Cd2Sn2AsP3 (Fmm2)

Cd2Sn2AsP3 was built from CdSnAs2 (P-4m2) by replacing 75% of the As by P in an ordered pattern.

How was it computed?
The geometry is from r2SCAN (VASP, 450 eV cutoff) under symmetry constraints. Single-point runs followed with the hybrid HSE06 (VASP). Values from PBEsol (GPAW) and the machine-learned potential SevenNet-0 follow a separate relaxation.

Computing times, on virtual CPUs of a shared Intel Xeon server
Method | k-points | One run
r2SCAN (VASP) | 7×7×7 | not given
r2SCAN (GPAW) | 7×7×7 | 5.9 min on 8 CPUs
PBEsol (GPAW) | 7×7×7 | 3.3 min on 4 CPUs
MS-PBEl (VASP) | 7×7×7 | not given
HSE06 (VASP) | 6×6×6 | not given
SevenNet-0 | n/a | under 1 s on 1 CPU
One run is the wall time to compute the 8-atom cell from scratch, at fixed geometry with those k-points, plus any analysis of its bands, orbitals and charges, which differs between methods. HSE06 (VASP) takes its exact exchange from every second k-point along each axis.

The formation energy's elemental references include orthorhombic P.

Where are the atoms?
data_Cd2Sn2AsP3
_symmetry_space_group_name_H-M 'Fmm2'
_symmetry_Int_Tables_number 42
_cell_length_a 8.282
_cell_length_b 8.333
_cell_length_c 12.122
_cell_angle_alpha 90
_cell_angle_beta 90
_cell_angle_gamma 90
loop_
_atom_site_label
_atom_site_fract_x
_atom_site_fract_y
_atom_site_fract_z
P1 0.25 0.25 0.1248
P2 0 0 0.879
As1 0 0 0.3733
Cd1 0.2592 0 0.2472
Sn1 0 0.2464 0.0019

Cd has 1 As at 2.64 and 3 P at 2.55 to 2.56 Å; Sn has 1 As at 2.63 and 3 P at 2.54 to 2.55 Å.

What does the calculation predict?
Method | Band gap (eV) | Formation energy (eV/atom) | Volume per atom (Å³) | Bulk modulus (GPa)
r2SCAN | 0.05 | −0.151 | 26.14 | n/a
HSE06 | 0.44 | n/a | n/a | n/a
PBEsol | 0.00 | −0.075 | 25.62 | n/a
SevenNet-0 | n/a | −0.120 | 26.88 | 53

The r2SCAN gap is so narrow that the bands may be crossed or inverted.

What is known of its stability?
At 0 K, SevenNet-0 finds no imaginary vibration in a supercell of 64 atoms.